Crystal record: TiTaWCo9 (P4mm)

TiTaWCo9 was modelled from TiTaMoCo9 (P4mm; itself made from TaCo3 by substitution) by replacing Mo by W.

How was it computed?
VASP relaxed the cell in PBEsol, with PBE PAW potentials (Ti_sv, Co, Ta_pv, W_sv), a 450 eV cutoff, Gaussian smearing of 0.1 eV. A copy was also relaxed with the machine-learned potential MACE-MPA-0.

Computing times, on virtual CPUs of a shared server
Method | k-points | One run
PBEsol (VASP) | 10×10×3 | 1.7 min on 6 CPUs
MACE-MPA-0 | n/a | under 1 s on 1 CPU
One run is the wall time to compute the 12-atom cell from scratch, at fixed geometry with those k-points, plus any analysis of its bands, orbitals and charges, which differs between methods.

The density of states is a broadened average over interpolated bands, and can be 20% or more from the value at the Fermi level itself. The properties listed below are for a state with no moment on Co.

Where are the atoms?
The crystal is tetragonal (P4mm). Its primitive cell in extended XYZ format, in Å:
12
Lattice="3.556 0 0 0 3.556 0 0 0 10.641" pbc="T T T"
Ti 0 0 3.543
Co 0 1.778 1.814
Co 1.778 1.778 10.63
Co 1.778 0 1.814
Co 0 1.778 5.332
Co 1.778 1.778 3.566
Co 1.778 0 5.332
Co 0 1.778 8.819
Co 1.778 1.778 7.083
Co 1.778 0 8.819
W 0 0 7.061
Ta 0 0 0.033

What is known of its stability?
At 0 K, MACE-MPA-0 finds no imaginary vibration in a supercell of 48 atoms.

What does the calculation predict?
Property | Method and value
Formation energy (eV/atom) | PBEsol gives −0.238, MACE-MPA-0 gives −0.195
Volume per atom (Å³) | PBEsol gives 11.21, MACE-MPA-0 gives 11.89
Bulk modulus (GPa) | MACE-MPA-0 gives 224
Density of states within 0.4 eV of E_F (states/eV per atom) | PBEsol gives 1.04

It has no band gap in PBEsol, and the states at the Fermi level are mainly Co d.